Relaxed structures: H2MoO3Cl2

In H2MoO3Cl2, one Mo atom in 4 was replaced by Nb, Ta or W. All runs used one cell of 32 atoms, in which the atoms and the lattice relaxed.

H2MoO3Cl2 (Pmn21), relaxed in rev-vdW-DF2 (VASP):
{"group": "Pmn2_1", "cell": {"a": 9.092, "b": 3.866, "c": 6.928}, "sites": [["Cl", "4b", 0.2488, 0.727, 0.546], ["H", "4b", 0.0871, 0.3402, 0.3834], ["Mo", "2a", 0, 0.2, 0.985], ["O", "2a", 0, 0.2442, 0.7422], ["O", "2a", 0, 0.2524, 0.3148], ["O", "2a", 0, 0.7483, 0.0157]]}

Nb substituting for Mo in H2MoO3Cl2 (Pmn21), 1 in 4, spin-polarized, relaxed in rev-vdW-DF2 (VASP):
32
Lattice="0 7.7723 -0.001 0 -3.8829 -6.9179 -9.077 0 0" pbc="T T T"
Nb 0 -3.029 -6.872
O 0 -0.934 -6.901
O 0 2.887 -6.893
Mo 0 0.843 -6.728
H -5.331 2.616 -6.157
H -3.746 2.616 -6.157
H -5.329 -1.367 -6.116
H -3.748 -1.367 -6.116
O -4.538 -1.001 -5.654
O -4.538 2.915 -5.659
O 0 4.822 -5.064
O 0 1.013 -5.042
Cl -6.828 -1.051 -3.787
Cl -2.249 -1.051 -3.787
Cl -6.826 2.85 -3.791
Cl -2.251 2.85 -3.791
O -4.538 0.993 -3.578
O -4.538 4.882 -3.603
Mo -4.538 -0.755 -3.385
Mo -4.538 3.139 -3.386
H -8.283 1.203 -2.75
H -0.794 1.203 -2.75
H -8.283 5.149 -2.628
H -0.794 5.149 -2.628
O 0 0.994 -2.21
O 0 4.935 -2.089
O -4.538 -0.957 -1.707
O -4.538 2.98 -1.705
Cl -6.737 1.071 -0.383
Cl -2.34 1.071 -0.383
Cl -6.79 4.899 -0.267
Cl -2.287 4.899 -0.267

Ta substituting for Mo in H2MoO3Cl2 (Pmn21), 1 in 4, spin-polarized, relaxed in rev-vdW-DF2 (VASP):
32
Lattice="0 7.7363 0.0041 0 -3.8718 -6.9479 -9.0826 0 0" pbc="T T T"
O 0 -0.94 -6.899
Mo 0 0.861 -6.731
H -5.333 2.555 -6.162
H -3.75 2.555 -6.162
H -5.332 -1.374 -6.145
H -3.751 -1.374 -6.145
O -4.541 -1.019 -5.677
O -4.541 2.885 -5.68
O 0 4.803 -5.102
O 0 1.012 -5.049
Cl -6.836 -1.066 -3.797
Cl -2.247 -1.066 -3.797
Cl -6.831 2.824 -3.816
Cl -2.252 2.824 -3.816
O -4.541 0.972 -3.607
O -4.541 4.84 -3.621
Mo -4.541 -0.777 -3.4
Mo -4.541 3.096 -3.399
H -8.286 1.341 -2.741
H -0.797 1.341 -2.741
H -8.291 5.132 -2.603
H -0.791 5.132 -2.603
O 0 1.063 -2.232
O 0 4.854 -2.088
O -4.541 2.932 -1.718
O -4.541 6.769 -1.718
Cl -6.743 1.04 -0.406
Cl -2.34 1.04 -0.406
Cl -6.79 4.854 -0.255
Cl -2.293 4.854 -0.255
Ta 0 0.872 -0.007
O 0 6.734 -0.005

W substituting for Mo in H2MoO3Cl2 (Pmn21), 1 in 4, relaxed in rev-vdW-DF2 (VASP) (doubtful):
32
Lattice="0 7.6807 0.0347 0 -3.8744 -6.9199 -9.1912 0 0" pbc="T T T"
W 0 -2.706 -6.793
Mo 0 1.149 -6.783
H -5.386 -1.288 -6.122
H -3.805 -1.288 -6.122
H -5.386 2.396 -6.083
H -3.805 2.396 -6.083
O -4.596 -0.96 -5.639
O -4.596 2.753 -5.619
O 0 1.062 -5.096
O 0 4.815 -5.044
Cl -6.879 -1.068 -3.77
Cl -2.312 -1.068 -3.77
Cl -6.882 2.761 -3.752
Cl -2.309 2.761 -3.752
O -4.596 4.768 -3.601
O -4.596 0.929 -3.497
Mo -4.596 -0.826 -3.337
Mo -4.596 3.026 -3.335
H -8.398 1.273 -2.677
H -0.793 1.273 -2.677
H -8.403 4.988 -2.7
H -0.788 4.988 -2.7
O 0 1.01 -2.157
O 0 4.773 -2.154
O -4.596 2.909 -1.649
O -4.596 6.632 -1.627
Cl -6.904 0.923 -0.283
Cl -2.287 0.923 -0.283
Cl -6.905 4.77 -0.282
Cl -2.287 4.77 -0.282
O 0 6.789 -0.111
O 0 2.958 -0.048
